Orthorhombic Na2MnFeO3 from first principles

The starting structure is that of Na2Mn2O3 (P212121), with the Mn on one of its sites replaced by Fe.

VASP relaxed the atoms and the lattice in PBE+U, with PBE PAW potentials (O, Na_pv, Mn_pv, Fe_pv), a 520 eV cutoff, Gaussian smearing of 0.05 eV, U = 3.9 eV on Mn d, U = 5.3 eV on Fe d and 4×4×3 k-points along the computed cell's own vectors. r2SCAN was run once at that geometry, with no U, from the same starting spins. The spins are collinear and spin–orbit coupling is left out, so no moment has an orbital part. An atom's moment is the part within a sphere round it, so the atoms' moments needn't add up to the cell's. In a test, such moments on V to Ni lay typically 0.2 to 0.4 μB from measured ordered moments. In a test, a search of spin orders like the one below ended with antiparallel spins for three in four known antiferromagnets, and with parallel ones for seven in eight ferromagnets.

Computing times, on virtual CPUs of a shared Intel Xeon server
Method | k-points | Work | Runs | Total CPU time
PBE+U (VASP) | 4×4×3 | 1 cell of 28 atoms, relaxed | 7 | 11 h
r2SCAN (VASP) | 4×4×3 | 1 cell of 28 atoms, fixed geometry | 1 | 96 min
A total includes any relaxation, mostly from another method's geometry, and further runs for band edges, spin states, other properties or references, whose cells and meshes can differ.

The PBE+U formation energy is against the pure elements, each relaxed by the same method but with no U on Mn or Fe. It includes the fitted corrections of Wang et al. (2021) that the Materials Project uses: −0.687 eV for each O, −1.668 eV for each Mn and −2.256 eV for each Fe. In a test on known compounds, such values lay typically 0.05 eV per atom from measured enthalpies, and over 0.18 in one case of ten. It doesn't show whether the crystal is stable against other compounds.

Property | Method and value
Net spin moment of the 28-atom cell | PBE+U gives 4.00 μB, r2SCAN gives 3.96 μB
Formation energy | PBE+U gives −1.664 eV/atom
Volume | PBE+U gives 13.96 Å³ per atom

In PBE+U the state given has antiparallel spins that don't cancel, and a gap at the computed k-points. Its spins started with sizes of 5 μB on Mn and 5 μB on Fe. The crystal was first relaxed from a start with parallel spins, and two other patterns of signs were then tried at that geometry. The lower lay 46 meV per atom of Fe or Mn below the first state, so it was relaxed in its turn and is the one given. The first had parallel spins, with a net moment of 36.00 μB for this cell. An order that wasn't tried may lie lower. The relaxation kept the symmetry of the atoms and their starting spins. Any distortions of under 0.02 Å were then averaged out.

The crystal is orthorhombic (P212121). Its 28-atom cell in extended XYZ format, in Å:
28
Lattice="6.4376 0 0 0 6.4518 0 0 0 9.4121" pbc="T T T"
O 6.011 4.426 8.214
O 2.792 5.252 1.199
O 3.646 2.026 3.507
O 0.427 1.2 5.905
O 3.168 3.222 6.883
O 0.051 3.23 2.177
O 6.386 0.004 2.53
O 4.809 4.873 4.927
O 1.629 1.647 9.191
O 1.59 4.805 4.485
O 3.27 6.448 7.236
O 4.847 1.579 0.221
Na 1.756 1.526 2.233
Na 1.463 4.926 6.939
Na 6.368 3.083 4.586
Na 3.289 3.368 9.292
Na 4.975 1.7 7.179
Na 4.682 4.752 2.473
Na 0.07 6.309 0.12
Na 3.149 0.143 4.826
Mn 3.189 3.509 4.815
Mn 3.248 0.283 9.303
Mn 0.03 2.943 0.109
Mn 6.408 6.169 4.597
Fe 1.336 4.762 2.389
Fe 4.555 4.916 7.023
Fe 1.882 1.69 7.095
Fe 5.101 1.536 2.317

Spin moments in μB, in the same order of atoms:
PBE+U: −0.02 −0.02 −0.02 −0.02 −0.03 −0.03 −0.03 0.04 0.04 0.04 −0.03 0.04 0.00 0.00 0.00 0.00 0.00 0.00 0.00 0.00 4.51 4.51 4.51 4.51 −3.65 −3.65 −3.65 −3.65
r2SCAN: −0.05 −0.05 −0.05 −0.05 −0.08 −0.08 −0.08 0.06 0.06 0.06 −0.08 0.06 0.00 0.00 0.00 0.00 0.00 0.00 0.00 0.00 4.36 4.36 4.36 4.36 −3.47 −3.47 −3.47 −3.47